Crystal record: Al7PAs5Sb (R3m)

Al7PAs5Sb was derived from Ga7PAs5Sb (R3m; itself made from GaAs by substitution) by replacing Ga by Al.

Method
Structure relaxed by PBEsol in the program VASP. Also run on that structure: the hybrid HSE03 (VASP) and TPSS (VASP). Relaxed separately: the machine-learned potential PET-OMAD-S.

Computing times, on virtual CPUs of a shared Intel Xeon server
Method | k-points | One run
PBEsol (VASP) | 7×7×7 | 3.1 min on 4 CPUs
TPSS (VASP) | 7×7×7 | 44 min on 2 CPUs
HSE03 (VASP) | 4×4×4 | 15 min on 16 CPUs
PET-OMAD-S | n/a | under 1 s on 1 CPU
One run is the wall time to compute the 14-atom cell from scratch, at fixed geometry with those k-points, plus any analysis of its bands, orbitals and charges, which differs between methods.

The formation energy's elemental references include orthorhombic P.

Structure
data_Al7PAs5Sb
_symmetry_space_group_name_H-M 'R3m'
_symmetry_Int_Tables_number 160
_cell_length_a 4.043
_cell_length_b 4.043
_cell_length_c 69.442
_cell_angle_alpha 90
_cell_angle_beta 90
_cell_angle_gamma 120
loop_
_atom_site_label
_atom_site_fract_x
_atom_site_fract_y
_atom_site_fract_z
P1 0 0 0.678
Al1 0 0 0.0011
Al2 0 0 0.2874
Al3 0 0 0.5737
Al4 0 0 0.8599
Al5 0 0 0.1395
Al6 0 0 0.4259
Al7 0 0 0.7122
As1 0 0 0.9657
As2 0 0 0.2519
As3 0 0 0.5382
As4 0 0 0.1042
As5 0 0 0.3905
Sb1 0 0 0.8218

Properties
Property | Method and value
Band gap (eV) | PBEsol gives 0.28, HSE03 gives 0.84, TPSS gives 0.42
Formation energy (eV/atom) | PBEsol gives −0.382, PET-OMAD-S gives −0.385
Volume per atom (Å³) | PBEsol gives 23.41, PET-OMAD-S gives 23.32
Bulk modulus (GPa) | PET-OMAD-S gives 66
Harmonic-mean electron mass (m_e) | TPSS gives 0.325
Harmonic-mean hole mass (m_e) | TPSS gives 0.30

The tight-binding model GFN1-xTB has no result, as it relaxes the crystal to another structure.

Stability
At 0 K, PET-OMAD-S finds no imaginary vibration in a supercell of 56 atoms.